Relaxed structures: ReMoPAs3

In ReMoPAs3, every As atom was replaced by Sb or Bi. Each began in the structure of ReMoPAs3, and the atoms and the lattice relaxed within its symmetry.

ReMoPAs3 (Cm), relaxed in PBEsol (our DFT code):
{"group": "Cm", "cell": {"a": 8.832, "b": 3.265, "c": 7.589, "beta": 119.74}, "sites": [["As", "2a", 0.1023, 0.5, 0.8922], ["As", "2a", 0.1353, 0, 0.5285], ["As", "2a", 0.4062, 0, 0.1106], ["Mo", "2a", 0.1599, 0, 0.2084], ["P", "2a", 0.3481, 0.5, 0.4705], ["Re", "2a", 0.3482, 0.5, 0.7897]]}

ReMoPAs3 (Cm), relaxed in HISS (our DFT code):
{"group": "Cm", "cell": {"a": 8.739, "b": 3.275, "c": 7.565, "beta": 120.06}, "sites": [["As", "2a", 0.1008, 0.5, 0.8939], ["As", "2a", 0.1347, 0, 0.5274], ["As", "2a", 0.4077, 0, 0.1102], ["Mo", "2a", 0.1603, 0, 0.2092], ["P", "2a", 0.3511, 0.5, 0.4719], ["Re", "2a", 0.3455, 0.5, 0.7874]]}

ReMoPSb3 (Cm), relaxed in r2SCAN (VASP):
{"group": "Cm", "cell": {"a": 9.513, "b": 3.585, "c": 7.986, "beta": 121.16}, "sites": [["Mo", "2a", 0.168, 0, 0.2147], ["P", "2a", 0.3377, 0.5, 0.4667], ["Re", "2a", 0.349, 0.5, 0.7876], ["Sb", "2a", 0.0992, 0.5, 0.8861], ["Sb", "2a", 0.1337, 0, 0.5319], ["Sb", "2a", 0.4123, 0, 0.113]]}

ReMoPSb3 (Cm), relaxed in HSE06 (our DFT code):
{"group": "Cm", "cell": {"a": 9.449, "b": 3.533, "c": 7.949, "beta": 121.04}, "sites": [["Mo", "2a", 0.1684, 0, 0.2148], ["P", "2a", 0.3383, 0.5, 0.4666], ["Re", "2a", 0.3484, 0.5, 0.7876], ["Sb", "2a", 0.0997, 0.5, 0.8851], ["Sb", "2a", 0.132, 0, 0.5306], ["Sb", "2a", 0.4131, 0, 0.1153]]}

ReMoPSb3 (Cm), relaxed in HISS (our DFT code):
{"group": "Cm", "cell": {"a": 9.397, "b": 3.519, "c": 7.918, "beta": 121.04}, "sites": [["Mo", "2a", 0.1686, 0, 0.2149], ["P", "2a", 0.3397, 0.5, 0.4675], ["Re", "2a", 0.3473, 0.5, 0.787], ["Sb", "2a", 0.0998, 0.5, 0.8864], ["Sb", "2a", 0.1314, 0, 0.5298], ["Sb", "2a", 0.4132, 0, 0.1144]]}

ReMoPBi3 (Cm), relaxed in HSE06 (our DFT code):
{"group": "Cm", "cell": {"a": 10.19, "b": 3.506, "c": 8.234, "beta": 121.08}, "sites": [["Bi", "2a", 0.1031, 0.5, 0.8836], ["Bi", "2a", 0.1238, 0, 0.5323], ["Bi", "2a", 0.4206, 0, 0.1163], ["Mo", "2a", 0.176, 0, 0.2234], ["P", "2a", 0.3181, 0.5, 0.4625], ["Re", "2a", 0.3584, 0.5, 0.7818]]}

ReMoPBi3 (Cm), relaxed in HISS (our DFT code):
{"group": "Cm", "cell": {"a": 10.035, "b": 3.509, "c": 8.221, "beta": 120.95}, "sites": [["Bi", "2a", 0.102, 0.5, 0.8834], ["Bi", "2a", 0.1236, 0, 0.5304], ["Bi", "2a", 0.4203, 0, 0.118], ["Mo", "2a", 0.1757, 0, 0.2247], ["P", "2a", 0.3232, 0.5, 0.464], ["Re", "2a", 0.3551, 0.5, 0.7795]]}
